Relaxed structures: Ca2Cu2Ga

Films of Ca2Cu2Ga with (010) faces were cut to different thicknesses. Each has the bulk's composition, and bare surfaces. Indices refer to the conventional cell of the ordered crystal (C2/c). The in-plane lattice was held at the bulk's, and all atoms relaxed.

The (010) surface of Ca2Cu2Ga (C2/c), 5.6 Å film, relaxed in r2SCAN:
20
Lattice="7.9566 0.0149 0 -2.0003 9.1718 0 0 0 17.2535" pbc="T T F"
Ca 1.981 2.814 6.303
Ca -0.003 6.365 6.303
Cu 7.672 0.705 6.926
Cu 2.262 8.489 6.926
Ga 1.989 0.004 7.121
Ca 6.075 3.044 7.657
Ca 3.859 6.15 7.657
Cu 3.748 1.179 8.374
Cu 6.186 8.015 8.374
Ga 5.967 0.011 8.594
Ga 0.989 4.59 8.66
Cu 3.208 3.422 8.88
Cu -1.23 5.758 8.88
Ca 0.881 1.557 9.597
Ca 1.097 7.623 9.597
Ga 4.967 4.597 10.133
Cu -0.716 3.896 10.327
Cu 2.694 5.283 10.327
Ca 4.976 1.787 10.95
Ca 4.959 7.407 10.95

The (010) surface of Ca2Cu2Ga (C2/c), 5.6 Å film, relaxed in PBEsol:
20
Lattice="7.8714 0.0003 0 -1.9955 9.1154 0 0 0 17.2535" pbc="T T F"
Ca 1.971 2.825 6.346
Ca -0.031 6.291 6.346
Cu 7.588 0.737 6.913
Cu 2.224 8.379 6.913
Ga 1.968 0 7.058
Ca 6.007 3.036 7.708
Ca 3.805 6.08 7.708
Cu 3.709 1.17 8.324
Cu 6.103 7.945 8.324
Ga 5.904 0 8.563
Ga 0.97 4.558 8.69
Cu 3.165 3.388 8.929
Cu -1.225 5.728 8.929
Ca 0.867 1.522 9.545
Ca 1.073 7.593 9.545
Ga 4.906 4.558 10.196
Cu -0.714 3.821 10.341
Cu 2.654 5.294 10.341
Ca 4.902 1.733 10.908
Ca 4.909 7.383 10.908

The (010) surface of Ca2Cu2Ga (C2/c), 8.3 Å film, relaxed in r2SCAN:
30
Lattice="7.9566 0.0149 0 -2.0003 9.1718 0 0 0 20.0305" pbc="T T F"
Ca 2.047 2.975 6.426
Ca -0.069 6.204 6.426
Cu 7.73 0.82 6.683
Cu 2.204 8.374 6.683
Ga 1.989 0.004 6.768
Ca 6.079 3.132 7.815
Ca 3.856 6.063 7.815
Cu 3.745 1.307 8.042
Cu 6.189 7.887 8.042
Ga 5.967 0.011 8.1
Cu 3.25 3.517 9.21
Cu 6.685 5.677 9.21
Ca 0.896 1.428 9.29
Ga 0.989 4.59 9.256
Ca 1.082 7.752 9.29
Ca 4.874 1.435 10.741
Ca 5.061 7.759 10.741
Cu -0.729 3.51 10.82
Ga 4.967 4.597 10.774
Cu 2.707 5.669 10.82
Ga 1.989 0.004 11.93
Cu -0.233 1.3 11.989
Cu 2.211 7.879 11.989
Ca 2.101 3.124 12.215
Ca -0.123 6.055 12.215
Ga 5.967 0.011 13.262
Cu 3.752 0.813 13.348
Cu -1.774 8.367 13.348
Ca 6.025 2.982 13.605
Ca 3.91 6.212 13.605

The (010) surface of Ca2Cu2Ga (C2/c), 8.3 Å film, relaxed in PBEsol:
30
Lattice="7.8714 0.0003 0 -1.9955 9.1154 0 0 0 20.0305" pbc="T T F"
Ca 2.016 2.967 6.475
Ca -0.076 6.148 6.475
Cu 7.641 0.836 6.705
Cu 2.171 8.28 6.705
Ga 1.968 0 6.767
Ca 6.009 3.108 7.856
Ca 3.803 6.008 7.856
Ga 5.904 0 8.129
Cu 3.704 1.286 8.054
Cu 6.108 7.83 8.054
Cu 3.214 3.477 9.224
Ga 0.97 4.558 9.239
Cu 6.598 5.639 9.224
Ca 0.882 1.411 9.289
Ca 1.058 7.704 9.289
Ca 4.817 1.412 10.741
Ca 4.994 7.704 10.741
Cu -0.722 3.477 10.806
Ga 4.906 4.558 10.791
Cu 2.662 5.639 10.806
Ga 1.968 0 11.902
Cu -0.232 1.286 11.976
Cu 2.172 7.83 11.976
Ca 2.073 3.107 12.174
Ca -0.133 6.008 12.174
Ga 5.904 0 13.263
Cu 3.705 0.836 13.326
Cu -1.765 8.28 13.326
Ca 5.952 2.968 13.556
Ca 3.86 6.148 13.556
